Crystal record: Ru2CoCuAl2 (Cmmm)

The starting structure is that of RuAl (Pm-3m), with 1/3 of the Ru replaced by Co and 1/3 of the Al replaced by Cu in one ordered arrangement.

How was it computed?
PBE: plane-wave DFT (VASP), gave the structure
MACE-MPA-0: machine-learned potential, relaxed for itself
r2SCAN: meta-GGA DFT (VASP), at the PBE geometry

Computing times, on virtual CPUs of a shared server
Method | k-points | One run
PBE (VASP) | 10×10×13 | 3.5 min on 6 CPUs
r2SCAN (VASP) | 10×10×13 | 10 min on 12 CPUs
MACE-MPA-0 | n/a | under 1 s on 1 CPU
One run is the wall time to compute the 6-atom cell from scratch, at fixed geometry with those k-points, plus any analysis of its bands, orbitals and charges, which differs between methods.

The density of states is a broadened average over interpolated bands, and can be 20% or more from the value at the Fermi level itself. Bulk Ru2CoCuAl2 was computed with parallel spins. At its relaxed geometry under PBE, one antiparallel start ends about 70 meV per magnetic atom higher, and no other order was tried.

Where are the atoms?
The crystal is orthorhombic (Cmmm). Its primitive cell in POSCAR format:
Ru2CoCuAl2
1.0
2.0504 -6.2323 0
2.0504 6.2323 0
0 0 3.0299
Al Co Cu Ru
2 1 1 2
Direct
0.3367 0.6633 0
0.6633 0.3367 0
0.5 0.5 0.5
0 0 0
0.8372 0.1628 0.5
0.1628 0.8372 0.5

What does the calculation predict?
Property | PBE | MACE-MPA-0 | r2SCAN
Formation energy (eV/atom) | −0.282 | −0.299 | n/a
Spin moment per atom (μB) | 0.25 | n/a | 0.33
Volume per atom (Å³) | 12.91 | 12.92 | n/a
Bulk modulus (GPa) | n/a | 182 | n/a
Density of states at E_F (states/eV per atom) | 0.82 | n/a | 0.71

It has no band gap in PBE, and the states at the Fermi level are mainly Ru d and Co d.

What is known of its stability?
At 0 K, MACE-MPA-0 finds no imaginary vibration in a supercell of 12 atoms.